Hexagonal YMn6Sn5Ge from first principles

YMn6Sn5Ge was derived from YMn6Sn6 (P6/mmm) by replacing 16.7% of the Sn by Ge in an ordered pattern.

VASP relaxed the cell in PBE, with PBE PAW potentials (Mn_pv, Ge_d, Y_sv, Sn_d), a 500 eV cutoff, Gaussian smearing of 0.1 eV. A copy was also relaxed with the machine-learned potential MACE-MPA-0.

Computing times, on virtual CPUs of a shared server
Method | k-points | One run
PBE (VASP) | 7×7×4 | 3.4 min on 12 CPUs
MACE-MPA-0 | n/a | under 1 s on 1 CPU
One run is the wall time to compute the 13-atom cell from scratch, at fixed geometry with those k-points, plus any analysis of its bands, orbitals and charges, which differs between methods.

The formation energy's elemental references include antiferromagnetic fcc Mn. Bulk YMn6Sn5Ge was computed with parallel spins. At its relaxed geometry under PBE, one antiparallel start ends about 145 meV per magnetic atom higher, and no other order was tried.

data_YMn6Sn5Ge
_symmetry_space_group_name_H-M 'P-6m2'
_symmetry_Int_Tables_number 187
_cell_length_a 5.424
_cell_length_b 5.424
_cell_length_c 8.82
_cell_angle_alpha 90
_cell_angle_beta 90
_cell_angle_gamma 120
loop_
_atom_site_label
_atom_site_fract_x
_atom_site_fract_y
_atom_site_fract_z
Mn1 0.0079 0.5039 0.2547
Y1 0 0 0
Ge1 0.3333 0.6667 0.5
Sn1 0.6667 0.3333 0.5
Sn2 0.3333 0.6667 0
Sn3 0.6667 0.3333 0
Sn4 0 0 0.3366

At 0 K, MACE-MPA-0 finds no imaginary vibration in a supercell of 52 atoms. Its PBE energy of mixing from YMn6Sn6 and YMn6Ge6 in the P6/mmm structure is +25 meV/atom.

Property | PBE | MACE-MPA-0
Formation energy (eV/atom) | −0.152 | −0.181
Spin moment per atom (μB) | 0.97 | n/a
Volume per atom (Å³) | 17.29 | 17.85
Bulk modulus (GPa) | n/a | 70

It has no band gap in PBE, and the states at the Fermi level are mainly Mn d.